Relaxed structures: Hf3N2O3

A uniaxial stress strained Hf3N2O3 along [100]. Positive strain is tensile. Indices refer to the conventional cell of the ordered crystal (Cmcm). The atoms and the rest of the lattice relaxed, so that the only stress is the imposed one.

Hf3N2O3 (Cmcm), -0.75% uniaxial strain along [100], relaxed in PBEsol:
{"group": "Cmcm", "cell": {"a": 3.992, "b": 10.509, "c": 10.514}, "sites": [["Hf", "4c", 0, 0.1917, 0.25], ["Hf", "8f", 0, 0.1435, 0.5566], ["N", "8f", 0, 0.3, 0.079], ["O", "4c", 0, 0.2467, 0.75], ["O", "8f", 0, 0.0434, 0.1163]]}

Hf3N2O3 (Cmcm), -1.5% uniaxial strain along [100], relaxed in PBEsol:
{"group": "Cmcm", "cell": {"a": 3.962, "b": 10.539, "c": 10.54}, "sites": [["Hf", "4c", 0, 0.191, 0.25], ["Hf", "8f", 0, 0.1431, 0.5564], ["N", "8f", 0, 0.299, 0.0793], ["O", "4c", 0, 0.2461, 0.75], ["O", "8f", 0, 0.0432, 0.1162]]}

Hf3N2O3 (Cmcm), -2.25% uniaxial strain along [100], relaxed in PBEsol:
{"group": "Cmcm", "cell": {"a": 3.932, "b": 10.57, "c": 10.567}, "sites": [["Hf", "4c", 0, 0.1903, 0.75], ["Hf", "8f", 0, 0.1427, 0.0561], ["N", "8f", 0, 0.2979, 0.5796], ["O", "4c", 0, 0.2454, 0.25], ["O", "8f", 0, 0.043, 0.6161]]}

Hf3N2O3 (Cmcm), -2.25% uniaxial strain along [100], other dimensions held, relaxed in PBEsol:
{"group": "Cmcm", "cell": {"a": 3.932, "b": 10.479, "c": 10.49}, "sites": [["Hf", "4c", 0, 0.1912, 0.25], ["Hf", "8f", 0, 0.1428, 0.5566], ["N", "8f", 0, 0.2993, 0.0792], ["O", "4c", 0, 0.245, 0.75], ["O", "8f", 0, 0.0432, 0.1168]]}
